Computed properties of TaNb5Mo6Al4 (C2)

The starting structure is that of Nb3Mo3Al2 (R32), with 1/6 of the Nb replaced by Ta in one ordered arrangement.

Method
The geometry is from r2SCAN (VASP, 450 eV cutoff) under symmetry constraints. Values from the machine-learned potential SevenNet-l3i5 follow a separate relaxation.

Computing times, on virtual CPUs of a shared server
Method | k-points | One run
r2SCAN (VASP) | 7×7×3 | not given
r2SCAN (GPAW) | 7×7×3 | 11 min on 8 CPUs
SevenNet-l3i5 | n/a | under 1 s on 1 CPU
One run is the wall time to compute the 16-atom cell from scratch, at fixed geometry with those k-points, plus any analysis of its bands, orbitals and charges, which differs between methods.

The density of states is a broadened average over interpolated bands, and can be 20% or more from the value at the Fermi level itself. The orbitals' densities at the program's own Fermi level add up to more than the r2SCAN density of states. Two such values in three are over 10% too low, and some by half. The k-mesh alone can make changes of about 3% in the density of states, so its trend here is hardly resolved.

Structure
The crystal is monoclinic (C2). Its primitive cell in extended XYZ format, in Å:
16
Lattice="-5.0588 0.0007 -0.0018 0.0111 -5.0588 -0.0018 0.0338 0.0338 10.1457" pbc="T T T"
Al -3.793 -3.801 1.278
Al -1.221 -1.224 8.864
Al -3.776 -3.786 6.354
Al -1.235 -1.241 3.789
Nb -1.239 -3.811 -0.002
Nb -3.772 -2.501 8.861
Nb -2.521 -1.248 1.281
Nb -3.785 -2.518 3.792
Nb -2.504 -1.234 6.35
Mo -1.242 -3.762 7.623
Mo -3.752 -5.026 8.876
Mo 0.004 -1.262 1.266
Mo -1.254 -3.775 2.519
Mo -3.769 -5.042 3.812
Mo 0.02 -1.245 6.33
Ta -1.221 -3.796 5.071

Properties
Formation energy (eV/atom): r2SCAN gives −0.259, SevenNet-l3i5 gives −0.244
Volume per atom (Å³): r2SCAN gives 16.23, SevenNet-l3i5 gives 16.50
Bulk modulus (GPa): SevenNet-l3i5 gives 184
Density of states within 0.4 eV of E_F (states/eV per atom): r2SCAN gives 0.80

It has no band gap in r2SCAN, and the states at the Fermi level are mainly Mo d and Nb d.

Stability
At 0 K, SevenNet-l3i5 finds no imaginary vibration in a supercell of 64 atoms.